Relaxed structures: Ga3Al2BAs6

In Ga3Al2BAs6, every As atom was replaced by N or P. Each began in the structure of Ga3Al2BAs6, and the atoms and the lattice relaxed within its symmetry.

Ga3Al2BAs6 (P3m1), relaxed in BEEF-vdW (VASP):
{"group": "P3m1", "cell": {"a": 3.983, "c": 19.541}, "sites": [["Al", "1b", "1/3", "2/3", 0.1722], ["Al", "1c", "2/3", "1/3", 0.3435], ["As", "1a", 0, 0, 0.1281], ["As", "1a", 0, 0, 0.6103], ["As", "1b", "1/3", "2/3", 0.2992], ["As", "1b", "1/3", "2/3", 0.7827], ["As", "1c", "2/3", "1/3", 0.471], ["As", "1c", "2/3", "1/3", 0.9554], ["B", "1a", 0, 0, 0.5036], ["Ga", "1a", 0, 0, 0.0006], ["Ga", "1b", "1/3", "2/3", 0.6554], ["Ga", "1c", "2/3", "1/3", 0.828]]}

Ga3Al2BAs6 (P3m1), relaxed in HISS (our DFT code):
{"group": "P3m1", "cell": {"a": 3.896, "c": 19.19}, "sites": [["Al", "1b", "1/3", "2/3", 0.1711], ["Al", "1c", "2/3", "1/3", 0.3436], ["As", "1a", 0, 0, 0.1261], ["As", "1a", 0, 0, 0.6121], ["As", "1b", "1/3", "2/3", 0.2984], ["As", "1b", "1/3", "2/3", 0.7833], ["As", "1c", "2/3", "1/3", 0.4717], ["As", "1c", "2/3", "1/3", 0.9547], ["B", "1a", 0, 0, 0.505], ["Ga", "1a", 0, 0, 0.9993], ["Ga", "1b", "1/3", "2/3", 0.6567], ["Ga", "1c", "2/3", "1/3", 0.8279]]}

Ga3Al2BN6 (P3m1), unstable to distortion according to a learned potential, relaxed in HSE06 (our DFT code):
{"group": "P3m1", "cell": {"a": 3.063, "c": 14.982}, "sites": [["Al", "1b", "1/3", "2/3", 0.1758], ["Al", "1c", "2/3", "1/3", 0.3444], ["B", "1a", 0, 0, 0.5042], ["Ga", "1a", 0, 0, 0.0036], ["Ga", "1b", "1/3", "2/3", 0.651], ["Ga", "1c", "2/3", "1/3", 0.8272], ["N", "1a", 0, 0, 0.133], ["N", "1a", 0, 0, 0.6045], ["N", "1b", "1/3", "2/3", 0.301], ["N", "1b", "1/3", "2/3", 0.7795], ["N", "1c", "2/3", "1/3", 0.47], ["N", "1c", "2/3", "1/3", 0.9558]]}

Ga3Al2BN6 (P3m1), unstable to distortion according to a learned potential, relaxed in PBEsol (our DFT code):
{"group": "P3m1", "cell": {"a": 3.066, "c": 15.01}, "sites": [["Al", "1b", "1/3", "2/3", 0.1755], ["Al", "1c", "2/3", "1/3", 0.3444], ["B", "1a", 0, 0, 0.5042], ["Ga", "1a", 0, 0, 0.0035], ["Ga", "1b", "1/3", "2/3", 0.6514], ["Ga", "1c", "2/3", "1/3", 0.8274], ["N", "1a", 0, 0, 0.1326], ["N", "1a", 0, 0, 0.6045], ["N", "1b", "1/3", "2/3", 0.3008], ["N", "1b", "1/3", "2/3", 0.7797], ["N", "1c", "2/3", "1/3", 0.4703], ["N", "1c", "2/3", "1/3", 0.9557]]}

Ga3Al2BN6 (P3m1), unstable to distortion according to a learned potential, relaxed in r2SCAN (our DFT code):
{"group": "P3m1", "cell": {"a": 3.068, "c": 14.992}, "sites": [["Al", "1b", "1/3", "2/3", 0.1755], ["Al", "1c", "2/3", "1/3", 0.3441], ["B", "1a", 0, 0, 0.5044], ["Ga", "1a", 0, 0, 0.0036], ["Ga", "1b", "1/3", "2/3", 0.6513], ["Ga", "1c", "2/3", "1/3", 0.8274], ["N", "1a", 0, 0, 0.1329], ["N", "1a", 0, 0, 0.6047], ["N", "1b", "1/3", "2/3", 0.3008], ["N", "1b", "1/3", "2/3", 0.7798], ["N", "1c", "2/3", "1/3", 0.4697], ["N", "1c", "2/3", "1/3", 0.9558]]}

Ga3Al2BN6 (P3m1), unstable to distortion according to a learned potential, relaxed in LDA (GPAW):
{"group": "P3m1", "cell": {"a": 3.068, "c": 15.025}, "sites": [["Al", "1b", "1/3", "2/3", 0.177], ["Al", "1c", "2/3", "1/3", 0.3444], ["B", "1a", 0, 0, 0.5028], ["Ga", "1a", 0, 0, 0.0052], ["Ga", "1b", "1/3", "2/3", 0.6501], ["Ga", "1c", "2/3", "1/3", 0.8275], ["N", "1a", 0, 0, 0.135], ["N", "1a", 0, 0, 0.602], ["N", "1b", "1/3", "2/3", 0.3015], ["N", "1b", "1/3", "2/3", 0.7788], ["N", "1c", "2/3", "1/3", 0.4694], ["N", "1c", "2/3", "1/3", 0.9563]]}

Ga3Al2BN6 (P3m1), unstable to distortion according to a learned potential, relaxed in HISS (our DFT code):
{"group": "P3m1", "cell": {"a": 3.046, "c": 14.897}, "sites": [["Al", "1b", "1/3", "2/3", 0.1755], ["Al", "1c", "2/3", "1/3", 0.3444], ["B", "1a", 0, 0, 0.5044], ["Ga", "1a", 0, 0, 0.0033], ["Ga", "1b", "1/3", "2/3", 0.6513], ["Ga", "1c", "2/3", "1/3", 0.8272], ["N", "1a", 0, 0, 0.1325], ["N", "1a", 0, 0, 0.605], ["N", "1b", "1/3", "2/3", 0.3009], ["N", "1b", "1/3", "2/3", 0.7797], ["N", "1c", "2/3", "1/3", 0.4701], ["N", "1c", "2/3", "1/3", 0.9557]]}

Ga3Al2BP6 (P3m1), relaxed in PBEsol (our DFT code):
{"group": "P3m1", "cell": {"a": 3.753, "c": 18.499}, "sites": [["Al", "1b", "1/3", "2/3", 0.1716], ["Al", "1c", "2/3", "1/3", 0.3453], ["B", "1a", 0, 0, 0.5053], ["Ga", "1a", 0, 0, 0.9989], ["Ga", "1b", "1/3", "2/3", 0.6559], ["Ga", "1c", "2/3", "1/3", 0.8273], ["P", "1a", 0, 0, 0.1258], ["P", "1a", 0, 0, 0.6109], ["P", "1b", "1/3", "2/3", 0.2992], ["P", "1b", "1/3", "2/3", 0.7824], ["P", "1c", "2/3", "1/3", 0.4734], ["P", "1c", "2/3", "1/3", 0.954]]}

Ga3Al2BP6 (P3m1), relaxed in r2SCAN (our DFT code):
{"group": "P3m1", "cell": {"a": 3.767, "c": 18.524}, "sites": [["Al", "1b", "1/3", "2/3", 0.1714], ["Al", "1c", "2/3", "1/3", 0.3445], ["B", "1a", 0, 0, 0.5056], ["Ga", "1a", 0, 0, 0.999], ["Ga", "1b", "1/3", "2/3", 0.6561], ["Ga", "1c", "2/3", "1/3", 0.8275], ["P", "1a", 0, 0, 0.1261], ["P", "1a", 0, 0, 0.6113], ["P", "1b", "1/3", "2/3", 0.299], ["P", "1b", "1/3", "2/3", 0.7828], ["P", "1c", "2/3", "1/3", 0.4725], ["P", "1c", "2/3", "1/3", 0.9543]]}

Ga3Al2BP6 (P3m1), relaxed in BEEF-vdW (VASP):
{"group": "P3m1", "cell": {"a": 3.799, "c": 18.67}, "sites": [["Al", "1b", "1/3", "2/3", 0.1722], ["Al", "1c", "2/3", "1/3", 0.3444], ["B", "1a", 0, 0, 0.5049], ["Ga", "1a", 0, 0, 0], ["Ga", "1b", "1/3", "2/3", 0.6551], ["Ga", "1c", "2/3", "1/3", 0.8274], ["P", "1a", 0, 0, 0.1276], ["P", "1a", 0, 0, 0.6098], ["P", "1b", "1/3", "2/3", 0.2995], ["P", "1b", "1/3", "2/3", 0.7823], ["P", "1c", "2/3", "1/3", 0.472], ["P", "1c", "2/3", "1/3", 0.9548]]}

Ga3Al2BP6 (P3m1), relaxed in LDA (GPAW):
{"group": "P3m1", "cell": {"a": 3.743, "c": 18.445}, "sites": [["Al", "1b", "1/3", "2/3", 0.1723], ["Al", "1c", "2/3", "1/3", 0.345], ["B", "1a", 0, 0, 0.5045], ["Ga", "1a", 0, 0, 0.9999], ["Ga", "1b", "1/3", "2/3", 0.6552], ["Ga", "1c", "2/3", "1/3", 0.8275], ["P", "1a", 0, 0, 0.1272], ["P", "1a", 0, 0, 0.6095], ["P", "1b", "1/3", "2/3", 0.2996], ["P", "1b", "1/3", "2/3", 0.7821], ["P", "1c", "2/3", "1/3", 0.4728], ["P", "1c", "2/3", "1/3", 0.9545]]}

Ga3Al2BP6 (P3m1), relaxed in HISS (our DFT code):
{"group": "P3m1", "cell": {"a": 3.746, "c": 18.47}, "sites": [["Al", "1b", "1/3", "2/3", 0.1715], ["Al", "1c", "2/3", "1/3", 0.3448], ["B", "1a", 0, 0, 0.5055], ["Ga", "1a", 0, 0, 0.999], ["Ga", "1b", "1/3", "2/3", 0.656], ["Ga", "1c", "2/3", "1/3", 0.8275], ["P", "1a", 0, 0, 0.1259], ["P", "1a", 0, 0, 0.6112], ["P", "1b", "1/3", "2/3", 0.299], ["P", "1b", "1/3", "2/3", 0.7827], ["P", "1c", "2/3", "1/3", 0.4728], ["P", "1c", "2/3", "1/3", 0.9542]]}

Ga3Al2BP6 (P3m1), held on the lattice of Ga3Al2BAs6, relaxed in HSE06 (our DFT code):
{"group": "P3m1", "cell": {"a": 3.921, "c": 19.285}, "sites": [["Al", "1b", "1/3", "2/3", 0.1716], ["Al", "1c", "2/3", "1/3", 0.3441], ["B", "1a", 0, 0, 0.5069], ["Ga", "1a", 0, 0, 0.9992], ["Ga", "1b", "1/3", "2/3", 0.6548], ["Ga", "1c", "2/3", "1/3", 0.8269], ["P", "1a", 0, 0, 0.1272], ["P", "1a", 0, 0, 0.6104], ["P", "1b", "1/3", "2/3", 0.2995], ["P", "1b", "1/3", "2/3", 0.7824], ["P", "1c", "2/3", "1/3", 0.4723], ["P", "1c", "2/3", "1/3", 0.9547]]}

Ga3Al2BP6 (P3m1), held on the lattice of Ga3Al2BAs6, relaxed in PBEsol (our DFT code):
{"group": "P3m1", "cell": {"a": 3.91, "c": 19.229}, "sites": [["Al", "1b", "1/3", "2/3", 0.1712], ["Al", "1c", "2/3", "1/3", 0.3445], ["B", "1a", 0, 0, 0.5072], ["Ga", "1a", 0, 0, 0.9988], ["Ga", "1b", "1/3", "2/3", 0.6551], ["Ga", "1c", "2/3", "1/3", 0.8269], ["P", "1a", 0, 0, 0.1265], ["P", "1a", 0, 0, 0.6107], ["P", "1b", "1/3", "2/3", 0.2994], ["P", "1b", "1/3", "2/3", 0.7824], ["P", "1c", "2/3", "1/3", 0.473], ["P", "1c", "2/3", "1/3", 0.9544]]}

Ga3Al2BP6 (P3m1), held on the lattice of Ga3Al2BAs6, relaxed in r2SCAN (our DFT code):
{"group": "P3m1", "cell": {"a": 3.919, "c": 19.245}, "sites": [["Al", "1b", "1/3", "2/3", 0.1711], ["Al", "1c", "2/3", "1/3", 0.3438], ["B", "1a", 0, 0, 0.5073], ["Ga", "1a", 0, 0, 0.9989], ["Ga", "1b", "1/3", "2/3", 0.6553], ["Ga", "1c", "2/3", "1/3", 0.827], ["P", "1a", 0, 0, 0.1267], ["P", "1a", 0, 0, 0.6111], ["P", "1b", "1/3", "2/3", 0.2992], ["P", "1b", "1/3", "2/3", 0.7827], ["P", "1c", "2/3", "1/3", 0.4721], ["P", "1c", "2/3", "1/3", 0.9546]]}

Ga3Al2BP6 (P3m1), held on the lattice of Ga3Al2BAs6, relaxed in LDA (GPAW):
{"group": "P3m1", "cell": {"a": 3.888, "c": 19.125}, "sites": [["Al", "1b", "1/3", "2/3", 0.1717], ["Al", "1c", "2/3", "1/3", 0.3444], ["B", "1a", 0, 0, 0.5066], ["Ga", "1a", 0, 0, 0.9993], ["Ga", "1b", "1/3", "2/3", 0.6548], ["Ga", "1c", "2/3", "1/3", 0.827], ["P", "1a", 0, 0, 0.1272], ["P", "1a", 0, 0, 0.6099], ["P", "1b", "1/3", "2/3", 0.2996], ["P", "1b", "1/3", "2/3", 0.7822], ["P", "1c", "2/3", "1/3", 0.4726], ["P", "1c", "2/3", "1/3", 0.9546]]}

Ga3Al2BP6 (P3m1), held on the lattice of Ga3Al2BAs6, relaxed in HISS (our DFT code):
{"group": "P3m1", "cell": {"a": 3.896, "c": 19.189}, "sites": [["Al", "1b", "1/3", "2/3", 0.171], ["Al", "1c", "2/3", "1/3", 0.3441], ["B", "1a", 0, 0, 0.5073], ["Ga", "1a", 0, 0, 0.9987], ["Ga", "1b", "1/3", "2/3", 0.6554], ["Ga", "1c", "2/3", "1/3", 0.827], ["P", "1a", 0, 0, 0.1263], ["P", "1a", 0, 0, 0.6112], ["P", "1b", "1/3", "2/3", 0.2992], ["P", "1b", "1/3", "2/3", 0.7827], ["P", "1c", "2/3", "1/3", 0.4726], ["P", "1c", "2/3", "1/3", 0.9544]]}
